Relaxed structures: Zr3NbC4

Biaxial strain was applied to Zr3NbC4 in the (0001) plane. Positive strain is tensile. Indices refer to the conventional cell of the ordered crystal (R-3m). On the cubic axes of the simpler crystal in which Zr and Nb aren't told apart, (0001) is of the type {111}. The atoms and the rest of the lattice relaxed, so that the only stress is the imposed one.

Zr3NbC4 (R-3m), -2% biaxial strain in the (0001) plane, relaxed in r2SCAN (VASP):
{"group": "R-3m", "cell": {"a": 3.221, "c": 32.617}, "sites": [["C", "6c", 0, 0, 0.1241], ["C", "6c", 0, 0, 0.3722], ["Nb", "3a", 0, 0, 0], ["Zr", "3b", 0, 0, 0.5], ["Zr", "6c", 0, 0, 0.2512]]}

Zr3NbC4 (R-3m), -2% biaxial strain in the (0001) plane, relaxed in PBEsol (VASP):
{"group": "R-3m", "cell": {"a": 3.194, "c": 32.377}, "sites": [["C", "6c", 0, 0, 0.1241], ["C", "6c", 0, 0, 0.3722], ["Nb", "3a", 0, 0, 0], ["Zr", "3b", 0, 0, 0.5], ["Zr", "6c", 0, 0, 0.2512]]}

Zr3NbC4 (R-3m), -1% biaxial strain in the (0001) plane, relaxed in r2SCAN (VASP):
{"group": "R-3m", "cell": {"a": 3.253, "c": 32.437}, "sites": [["C", "6c", 0, 0, 0.1241], ["C", "6c", 0, 0, 0.3722], ["Nb", "3a", 0, 0, 0], ["Zr", "3b", 0, 0, 0.5], ["Zr", "6c", 0, 0, 0.2512]]}

Zr3NbC4 (R-3m), +1% biaxial strain in the (0001) plane, relaxed in r2SCAN (VASP):
{"group": "R-3m", "cell": {"a": 3.319, "c": 32.085}, "sites": [["C", "6c", 0, 0, 0.1241], ["C", "6c", 0, 0, 0.3722], ["Nb", "3a", 0, 0, 0], ["Zr", "3b", 0, 0, 0.5], ["Zr", "6c", 0, 0, 0.2513]]}

Zr3NbC4 (R-3m), +2% biaxial strain in the (0001) plane, relaxed in r2SCAN (VASP):
{"group": "R-3m", "cell": {"a": 3.352, "c": 31.911}, "sites": [["C", "6c", 0, 0, 0.1241], ["C", "6c", 0, 0, 0.3723], ["Nb", "3a", 0, 0, 0], ["Zr", "3b", 0, 0, 0.5], ["Zr", "6c", 0, 0, 0.2514]]}

Zr3NbC4 (R-3m), +2% biaxial strain in the (0001) plane, other dimensions held, relaxed in r2SCAN (VASP):
{"group": "R-3m", "cell": {"a": 3.352, "c": 32.263}, "sites": [["C", "6c", 0, 0, 0.1241], ["C", "6c", 0, 0, 0.3722], ["Nb", "3a", 0, 0, 0], ["Zr", "3b", 0, 0, 0.5], ["Zr", "6c", 0, 0, 0.2513]]}
